Computed properties of Pt2FePd5 (I4/mmm)

This crystal was derived from PtNi3 (Pm-3m) by replacing Ni by Pd, then replacing 16.7% of the Pd by Fe in an ordered pattern.

Method
The geometry is from r2SCAN (our DFT code, 500 eV cutoff) under symmetry constraints. Values from the hybrid HSE06 (our DFT code) and PBEsol (our DFT code) follow a separate relaxation.

Computing times, on virtual CPUs of a shared AMD EPYC server
Method | k-points | One run
r2SCAN (our DFT code) | 9×9×9 | 2 min on 1 CPU
PBEsol (our DFT code) | 9×9×9 | 72 s on 1 CPU
TPSS (VASP) | 9×9×9 | not given
mBEEF (VASP) | 9×9×9 | not given
HSE06 (our DFT code) | 7×7×7 | 63 s on 12 CPUs
PBEsol+DMFT (w2dynamics) | 10×10×10 | not given
One run is the wall time to compute the 8-atom cell from scratch, at fixed geometry with those k-points, plus any analysis of its bands, orbitals and charges, which differs between methods. DMFT's k-points and times are for primitive cells, which can have fewer atoms, and one run covers its bands and all the iterations of its loop.

r2SCAN tends to overstate a metal's moments. HSE06 tends to make a metal's bands too wide and its moments too large, so a GGA is often nearer to measurement. Bulk Pt2FePd5 was computed with parallel spins. At its relaxed geometry under PBEsol, the lower of two antiparallel starts ends within 15 meV per magnetic atom, so the true order is left open.

Properties
Formation energy (eV/atom): r2SCAN gives −0.117, HSE06 gives −0.231, PBEsol gives −0.064
Spin moment per atom (μB): r2SCAN gives 0.76, HSE06 gives 0.77, PBEsol gives 0.63
Volume per atom (Å³): r2SCAN gives 14.76, HSE06 gives 14.75, PBEsol gives 14.40
Bulk modulus (GPa): PBEsol gives 223

It has no band gap in r2SCAN, and the states at the Fermi level are mainly Pd d and Pt d. It has none in HSE06 either. The machine-learned potential PET-OMat-S disagrees on the bulk modulus, giving 149 GPa. Dynamical mean-field theory (PBEsol+DMFT in w2dynamics; U = 6.6 eV and J = 0.82 eV on Fe d; U = 5.1 eV and J = 0.7 eV on Pd d) describes the paramagnet at 600 K. Such results depend on U and J. The paramagnet is a bad metal, in which d electrons of Fe scatter too strongly to form quasiparticles, so it has no mass enhancement. It has unscreened d moments of up to 3.1 μB.

Stability
At 0 K, r2SCAN finds no imaginary vibration at the zone centre.

Structure
data_Pt2FePd5
_symmetry_space_group_name_H-M 'I4/mmm'
_symmetry_Int_Tables_number 139
_cell_length_a 5.499
_cell_length_b 5.499
_cell_length_c 7.81
_cell_angle_alpha 90
_cell_angle_beta 90
_cell_angle_gamma 90
loop_
_atom_site_label
_atom_site_fract_x
_atom_site_fract_y
_atom_site_fract_z
Fe1 0 0 0.5
Pd1 0 0 0
Pd2 0.25 0.25 0.25
Pt1 0 0.5 0